Relaxed structures: Si4H8N2S2

Biaxial strain was applied to Si4H8N2S2 in the (100) plane. Positive strain is tensile. The atoms and the rest of the lattice relaxed, so that the only stress is the imposed one.

Si4H8N2S2 (C2/c), -1% biaxial strain in the (100) plane, relaxed in r2SCAN+rVV10:
{"group": "C2/c", "cell": {"a": 14.948, "b": 4.71, "c": 12.578, "beta": 101.25}, "sites": [["H", "8f", 0.0692, 0.21, 0.0068], ["H", "8f", 0.0812, 0.2127, 0.3997], ["H", "8f", 0.1102, 0.2866, 0.1987], ["H", "8f", 0.1496, 0.2957, 0.6004], ["N", "8f", 0.0112, 0.2404, 0.6957], ["S", "8f", 0.1975, 0.2614, 0.8478], ["Si", "8f", 0.0778, 0.1017, 0.8985], ["Si", "8f", 0.1159, 0.3999, 0.6962]]}

Si4H8N2S2 (C2/c), -1% biaxial strain in the (100) plane, relaxed in rVV10:
{"group": "C2/c", "cell": {"a": 14.915, "b": 4.742, "c": 12.565, "beta": 101.83}, "sites": [["H", "8f", 0.0705, 0.2078, 0.0096], ["H", "8f", 0.0847, 0.2135, 0.4022], ["H", "8f", 0.1093, 0.2874, 0.1977], ["H", "8f", 0.1502, 0.2955, 0.5997], ["N", "8f", 0.0111, 0.2358, 0.6952], ["S", "8f", 0.2001, 0.2657, 0.8503], ["Si", "8f", 0.0797, 0.1, 0.901], ["Si", "8f", 0.1165, 0.4001, 0.6956]]}

Si4H8N2S2 (C2/c), -2% biaxial strain in the (100) plane, relaxed in r2SCAN+rVV10:
{"group": "C2/c", "cell": {"a": 15.012, "b": 4.663, "c": 12.462, "beta": 100.58}, "sites": [["H", "8f", 0.0677, 0.2087, 0.0083], ["H", "8f", 0.0787, 0.217, 0.399], ["H", "8f", 0.1118, 0.2819, 0.198], ["H", "8f", 0.1501, 0.2947, 0.5985], ["N", "8f", 0.0115, 0.2441, 0.6952], ["S", "8f", 0.1961, 0.2599, 0.8476], ["Si", "8f", 0.0763, 0.1007, 0.8988], ["Si", "8f", 0.1163, 0.4013, 0.6953]]}

Si4H8N2S2 (C2/c), -2% biaxial strain in the (100) plane, relaxed in rVV10:
{"group": "C2/c", "cell": {"a": 14.991, "b": 4.694, "c": 12.448, "beta": 101.19}, "sites": [["H", "8f", 0.0689, 0.2068, 0.0111], ["H", "8f", 0.0818, 0.2176, 0.4015], ["H", "8f", 0.1113, 0.2828, 0.1974], ["H", "8f", 0.1508, 0.2943, 0.5981], ["N", "8f", 0.0114, 0.2403, 0.6947], ["S", "8f", 0.1986, 0.2634, 0.8503], ["Si", "8f", 0.078, 0.0991, 0.9013], ["Si", "8f", 0.1169, 0.4014, 0.6949]]}

Si4H8N2S2 (C2/c), -3% biaxial strain in the (100) plane, relaxed in r2SCAN+rVV10:
{"group": "C2/c", "cell": {"a": 15.071, "b": 4.615, "c": 12.329, "beta": 99.8}, "sites": [["H", "8f", 0.0661, 0.2075, 0.01], ["H", "8f", 0.0765, 0.221, 0.3983], ["H", "8f", 0.1131, 0.2772, 0.1971], ["H", "8f", 0.1508, 0.294, 0.5963], ["N", "8f", 0.0118, 0.2474, 0.6946], ["S", "8f", 0.1947, 0.2591, 0.8474], ["Si", "8f", 0.0748, 0.0997, 0.8991], ["Si", "8f", 0.1167, 0.4028, 0.6941]]}

Si4H8N2S2 (C2/c), -3% biaxial strain in the (100) plane, relaxed in rVV10:
{"group": "C2/c", "cell": {"a": 15.067, "b": 4.646, "c": 12.315, "beta": 100.44}, "sites": [["H", "8f", 0.0673, 0.205, 0.0128], ["H", "8f", 0.0789, 0.222, 0.4004], ["H", "8f", 0.1132, 0.2782, 0.1968], ["H", "8f", 0.1514, 0.2932, 0.596], ["N", "8f", 0.0117, 0.2449, 0.6941], ["S", "8f", 0.197, 0.2612, 0.8501], ["Si", "8f", 0.0762, 0.0978, 0.9014], ["Si", "8f", 0.1174, 0.4027, 0.6939]]}

Si4H8N2S2 (C2/c), -3% biaxial strain in the (100) plane, other dimensions held, relaxed in r2SCAN+rVV10:
{"group": "C2/c", "cell": {"a": 14.866, "b": 4.615, "c": 12.344, "beta": 101.72}, "sites": [["H", "8f", 0.0698, 0.2078, 0.0118], ["H", "8f", 0.0809, 0.2205, 0.401], ["H", "8f", 0.112, 0.2751, 0.1994], ["H", "8f", 0.1503, 0.2974, 0.5989], ["N", "8f", 0.0112, 0.2452, 0.6948], ["S", "8f", 0.1989, 0.2632, 0.8514], ["Si", "8f", 0.0782, 0.1001, 0.9013], ["Si", "8f", 0.117, 0.4052, 0.6962]]}

Si4H8N2S2 (C2/c), -3% biaxial strain in the (100) plane, other dimensions held, relaxed in rVV10:
{"group": "C2/c", "cell": {"a": 14.823, "b": 4.646, "c": 12.332, "beta": 102.32}, "sites": [["H", "8f", 0.0713, 0.2046, 0.0146], ["H", "8f", 0.0846, 0.2223, 0.4035], ["H", "8f", 0.1109, 0.2764, 0.1988], ["H", "8f", 0.1508, 0.2979, 0.598], ["N", "8f", 0.0111, 0.2397, 0.6943], ["S", "8f", 0.2016, 0.2664, 0.8536], ["Si", "8f", 0.0802, 0.0973, 0.9038], ["Si", "8f", 0.1174, 0.4052, 0.6956]]}
